Monoclinic MgSn3O4 from first principles

This crystal was derived from MgZn3O4 (Cm; itself made from ZnO by substitution) by replacing Zn by Sn.

How was it computed?
The DFT code relaxed the cell in PBE, with the DFT code's soft PAW datasets, plane waves to 420 eV, Gaussian smearing of 0.1 eV. That geometry also served for the hybrid HSE06. A copy was also relaxed with the machine-learned potential SevenNet-l3i5.

Computing times, on virtual CPUs of a shared Intel Xeon (Granite Rapids) server
Method | k-points | One run
PBE | 11×7×11 | 4 min on 2 CPUs
r2SCAN | 11×7×11 | 3 min on 2 CPUs
HSE06 | 6×4×6 | 4.8 min on 4 CPUs
SevenNet-l3i5 | n/a | under 1 s on 1 CPU
One run is the wall time to compute the 8-atom cell from scratch, at fixed geometry with those k-points, plus any analysis of its bands, orbitals and charges, which differs between methods.

An atom moved by 1.4 Å as the cell relaxed, so its bonds may not be those that it was built with. The cell's proportions changed by 24% as it relaxed. In PBE, the conduction edge lies off the points of symmetry and was only roughly located, which at times puts the electron mass 10% or more off.

Where are the atoms?
data_MgSn3O4
_symmetry_space_group_name_H-M 'Cm'
_symmetry_Int_Tables_number 8
_cell_length_a 14.117
_cell_length_b 3.321
_cell_length_c 7.09
_cell_angle_alpha 90
_cell_angle_beta 118.9
_cell_angle_gamma 90
loop_
_atom_site_label
_atom_site_fract_x
_atom_site_fract_y
_atom_site_fract_z
O1 0.4547 0 0.8292
O2 0.3819 0 0.1958
O3 0.0952 0 0.2579
O4 0.8055 0 0.4564
Mg1 0.5109 0 0.1481
Sn1 0.7735 0 0.1154
Sn2 0.2311 0 0.5585
Sn3 0.9867 0 0.6781

What does the calculation predict?
Band gap (eV): PBE gives 1.25, HSE06 gives 1.90
Formation energy (eV/atom): PBE gives −1.527, SevenNet-l3i5 gives −1.532
Volume per atom (Å³): PBE gives 18.19, SevenNet-l3i5 gives 18.16
Bulk modulus (GPa): PBE gives 28, SevenNet-l3i5 gives 26
Harmonic-mean electron mass (m_e): PBE gives 0.648

In PBE the gap is indirect; the valence edge is mainly O p and Sn s.

What is known of its stability?
At 0 K, PBE finds no imaginary vibration at the zone centre.